Relaxed structures: TiPdSi

Films of TiPdSi with (010) faces were cut to different thicknesses. Each has the bulk's composition, and bare surfaces. The in-plane lattice was held at the bulk's, and all atoms relaxed.

The (010) surface of TiPdSi (Pnma), 3.7 Å film, relaxed in r2SCAN:
12
Lattice="7.3876 0 0 0 6.3376 0 0 0 14.8735" pbc="T T F"
Pd 3.308 1.042 6.141
Pd 0.386 4.211 6.141
Si 0.236 1.716 6.407
Si 3.458 4.885 6.407
Ti 5.351 3.149 7.071
Ti 5.731 6.318 7.071
Ti 1.657 0.02 7.803
Ti 2.037 3.188 7.803
Si 3.93 1.452 8.466
Si 7.152 4.621 8.466
Pd 7.002 2.127 8.733
Pd 4.08 5.295 8.733

The (010) surface of TiPdSi (Pnma), 3.7 Å film, relaxed in PBEsol:
12
Lattice="7.3587 0 0 0 6.2871 0 0 0 14.8735" pbc="T T F"
Pd 3.195 1.072 6.186
Pd 0.484 4.215 6.186
Si 0.298 1.716 6.414
Si 3.381 4.859 6.414
Ti 5.324 3.125 6.987
Ti 5.714 6.269 6.987
Ti 1.644 0.018 7.887
Ti 2.035 3.162 7.887
Si 3.978 1.428 8.46
Si 7.06 4.571 8.46
Pd 6.874 2.072 8.687
Pd 4.164 5.216 8.687

The (010) surface of TiPdSi (Pnma), 3.7 Å film, relaxed in r2SCAN+D3(BJ):
12
Lattice="7.3515 0 0 0 6.296 0 0 0 14.8735" pbc="T T F"
Pd 3.267 1.06 6.151
Pd 0.409 4.208 6.151
Si 0.254 1.709 6.397
Si 3.421 4.857 6.397
Ti 5.321 3.125 7.044
Ti 5.706 6.273 7.044
Ti 1.645 0.023 7.829
Ti 2.03 3.171 7.829
Si 3.93 1.439 8.477
Si 7.097 4.587 8.477
Pd 6.943 2.088 8.723
Pd 4.084 5.236 8.723

The (010) surface of TiPdSi (Pnma), 5.6 Å film, relaxed in r2SCAN:
18
Lattice="7.3876 0 0 0 6.3376 0 0 0 16.747" pbc="T T F"
Si 0.934 1.633 6.407
Si 2.76 4.802 6.407
Pd 3.242 0.895 6.517
Pd 0.452 4.064 6.517
Ti 6.205 0.224 6.726
Ti 4.876 3.393 6.726
Si 4.544 1.477 8.374
Pd 6.902 2.206 8.374
Ti 2.349 3.048 8.374
Si 6.538 4.646 8.374
Pd 4.179 5.374 8.374
Ti 1.345 6.216 8.374
Ti 6.205 0.224 10.021
Ti 4.876 3.393 10.021
Pd 3.242 0.895 10.23
Pd 0.452 4.064 10.23
Si 0.934 1.633 10.34
Si 2.76 4.802 10.34

The (010) surface of TiPdSi (Pnma), 5.6 Å film, relaxed in PBEsol:
18
Lattice="7.3587 0 0 0 6.2871 0 0 0 16.747" pbc="T T F"
Si 0.938 1.627 6.406
Si 2.741 4.771 6.406
Pd 3.232 0.9 6.524
Pd 0.447 4.044 6.524
Ti 6.176 0.214 6.72
Ti 4.862 3.357 6.72
Si 4.559 1.46 8.374
Pd 6.907 2.183 8.374
Ti 2.359 3.012 8.374
Si 6.479 4.604 8.374
Pd 4.131 5.327 8.374
Ti 1.321 6.155 8.374
Ti 6.176 0.214 10.027
Ti 4.862 3.357 10.027
Pd 3.232 0.9 10.223
Pd 0.447 4.044 10.223
Si 0.938 1.627 10.341
Si 2.741 4.771 10.341

The (010) surface of TiPdSi (Pnma), 5.6 Å film, relaxed in r2SCAN+D3(BJ):
18
Lattice="7.3515 0 0 0 6.296 0 0 0 16.747" pbc="T T F"
Si 0.929 1.622 6.398
Si 2.747 4.77 6.398
Pd 3.235 0.897 6.508
Pd 0.441 4.045 6.508
Ti 6.168 0.218 6.713
Ti 4.86 3.366 6.713
Si 4.527 1.468 8.374
Pd 6.88 2.187 8.374
Ti 2.339 3.027 8.374
Si 6.5 4.616 8.374
Pd 4.147 5.335 8.374
Ti 1.337 6.175 8.374
Ti 6.168 0.218 10.034
Ti 4.86 3.366 10.034
Pd 3.235 0.897 10.239
Pd 0.441 4.045 10.239
Si 0.929 1.622 10.349
Si 2.747 4.77 10.349

The (010) surface of TiPdSi (Pnma), 7.5 Å film, relaxed in r2SCAN:
24
Lattice="7.3876 0 0 0 6.3376 0 0 0 18.6205" pbc="T T F"
Si 0.965 1.616 6.389
Si 2.729 4.784 6.389
Pd 3.271 0.842 6.504
Pd 0.423 4.011 6.504
Ti 6.248 0.256 6.724
Ti 4.833 3.425 6.724
Ti 2.385 3.032 8.288
Ti 1.308 6.201 8.288
Si 4.568 1.509 8.366
Pd 6.88 2.207 8.418
Si 6.513 4.678 8.366
Pd 4.201 5.376 8.418
Pd 3.186 0.961 10.202
Pd 0.507 4.13 10.202
Ti 6.079 0.137 10.333
Si 0.875 1.66 10.254
Ti 5.002 3.306 10.333
Si 2.819 4.828 10.254
Ti 2.555 2.912 11.896
Ti 1.139 6.081 11.896
Pd 6.965 2.327 12.117
Pd 4.117 5.496 12.117
Si 4.658 1.553 12.231
Si 6.423 4.722 12.231

The (010) surface of TiPdSi (Pnma), 7.5 Å film, relaxed in PBEsol:
24
Lattice="7.3587 0 0 0 6.2871 0 0 0 18.6205" pbc="T T F"
Si 0.974 1.618 6.404
Si 2.706 4.761 6.404
Pd 3.262 0.852 6.525
Pd 0.417 3.995 6.525
Ti 6.212 0.256 6.722
Ti 4.826 3.399 6.722
Ti 2.383 2.992 8.306
Ti 1.296 6.135 8.306
Si 4.575 1.496 8.378
Pd 6.875 2.186 8.416
Si 6.463 4.639 8.378
Pd 4.164 5.33 8.416
Pd 3.195 0.957 10.205
Si 0.895 1.648 10.242
Pd 0.484 4.101 10.205
Si 2.784 4.791 10.242
Ti 6.062 0.152 10.314
Ti 4.976 3.296 10.314
Ti 2.532 2.888 11.899
Ti 1.147 6.031 11.899
Pd 6.942 2.292 12.095
Pd 4.096 5.435 12.095
Si 4.653 1.526 12.217
Si 6.385 4.67 12.217

The (010) surface of TiPdSi (Pnma), 7.5 Å film, relaxed in r2SCAN+D3(BJ):
24
Lattice="7.3515 0 0 0 6.296 0 0 0 18.6205" pbc="T T F"
Si 0.961 1.606 6.384
Si 2.715 4.754 6.384
Pd 3.268 0.845 6.496
Pd 0.408 3.993 6.496
Ti 6.211 0.25 6.715
Ti 4.816 3.398 6.715
Ti 2.371 3.012 8.287
Ti 1.304 6.16 8.287
Si 4.548 1.501 8.372
Pd 6.849 2.191 8.418
Si 6.479 4.649 8.372
Pd 4.178 5.339 8.418
Pd 3.174 0.957 10.203
Si 0.872 1.647 10.249
Pd 0.502 4.105 10.203
Si 2.803 4.795 10.249
Ti 6.047 0.136 10.333
Ti 4.98 3.284 10.333
Ti 2.535 2.898 11.906
Ti 1.14 6.046 11.906
Pd 6.943 2.303 12.124
Pd 4.084 5.451 12.124
Si 4.637 1.542 12.236
Si 6.391 4.69 12.236
